Magnetic moments of HgFeV3O10 (C2/m)

The starting structure is that of V4HgO10 (C2/m), with the V on one of its sites replaced by Fe.

Method
VASP relaxed the atoms and the lattice in PBE+U, with PBE PAW potentials (O, V_pv, Fe_pv, Hg), a 520 eV cutoff, Gaussian smearing of 0.05 eV, U = 3.25 eV on V d, U = 5.3 eV on Fe d and 6×2×6 k-points along the computed cell's own vectors. r2SCAN was run once at that geometry, with no U, from the same starting spins. The spins are collinear and spin–orbit coupling is left out, so no moment has an orbital part. An atom's moment is the part within a sphere round it, so the atoms' moments needn't add up to the cell's. In a test, such moments on V to Ni lay typically 0.2 to 0.4 μB from measured ordered moments. In a test, a search of spin orders like the one below ended with antiparallel spins for three in four known antiferromagnets, and with parallel ones for seven in eight ferromagnets.

Computing times, on virtual CPUs of a shared server
Method | k-points | Work | Runs | Total CPU time
PBE+U (VASP) | 6×2×6 | 1 cell of 30 atoms, relaxed | 4 | 7.3 h
r2SCAN (VASP) | 6×2×6 | 1 cell of 30 atoms, fixed geometry | 1 | 4.5 h
A total includes any relaxation, mostly from another method's geometry, and further runs for band edges, spin states, other properties or references, whose cells and meshes can differ.

The PBE+U formation energy is against the pure elements, each relaxed by the same method but with no U on V or Fe. It includes the fitted corrections of Wang et al. (2021) that the Materials Project uses: −0.687 eV for each O, −1.700 eV for each V and −2.256 eV for each Fe. In a test on known compounds, such values lay typically 0.05 eV per atom from measured enthalpies, and over 0.18 in one case of ten. It doesn't show whether the crystal is stable against other compounds.

Structure
The crystal is monoclinic, C2/m (No. 12), with a = 23.073 Å, b = 3.729 Å, c = 9.825 Å, β = 93.7°. These and the sites are of the conventional cell, and the computed one has 30 atoms.

Element | Site | Position | Spin moment in PBE+U (μB) | Spin moment in r2SCAN (μB)
O | 4i | 0.1780, 0, 0.3534 | 0.03 | 0.06
O | 4i | 0.2287, 0, 0.7045 | 0.04 | 0.12
O | 4i | 0.3006, 0, 0.4454 | −0.02 | −0.01
O | 4i | 0.3370, 0, 0.1596 | 0.02 | 0.04
O | 4i | 0.4557, 0, 0.1590 | 0.00 | 0.00
O | 4i | 0.8961, 0, 0.0039 | −0.02 | −0.01
O | 4i | 0.6255, 0, 0.1446 | 0.00 | 0.01
O | 4i | 0.1105, 0, 0.5807 | 0.00 | 0.01
O | 4i | 0.2114, 0, 0.1182 | 0.06 | 0.28
O | 4i | 0.0659, 0, 0.2760 | 0.00 | 0.01
V | 4i | 0.1777, 0, 0.5414 | 0.03 | 0.03
V | 4i | 0.3924, 0, 0.0599 | 0.05 | 0.05
V | 4i | 0.1256, 0, 0.1924 | 0.03 | 0.02
Fe | 4i | 0.2592, 0, 0.2570 | 3.68 | 3.25
Hg | 4i | 0.4857, 0, 0.3706 | 0.00 | 0.00

Results
Net spin moment of the 30-atom cell: PBE+U gives 8.00 μB, r2SCAN gives 8.00 μB
Formation energy: PBE+U gives −1.885 eV/atom
Volume: PBE+U gives 14.06 Å³ per atom

In PBE+U the state given has parallel spins, and a gap at the computed k-points. Its spins started with sizes of 3 μB on V and 5 μB on Fe. The crystal was first relaxed from a start with parallel spins, and one other pattern of signs was then tried at that geometry. The first state is the one given. The other had antiparallel spins that cancel, and lay within 1 meV per atom of Fe of it, above or below. So small a difference leaves the true order open. The relaxation kept the symmetry of the atoms and their starting spins. Any distortions of under 0.02 Å were then averaged out.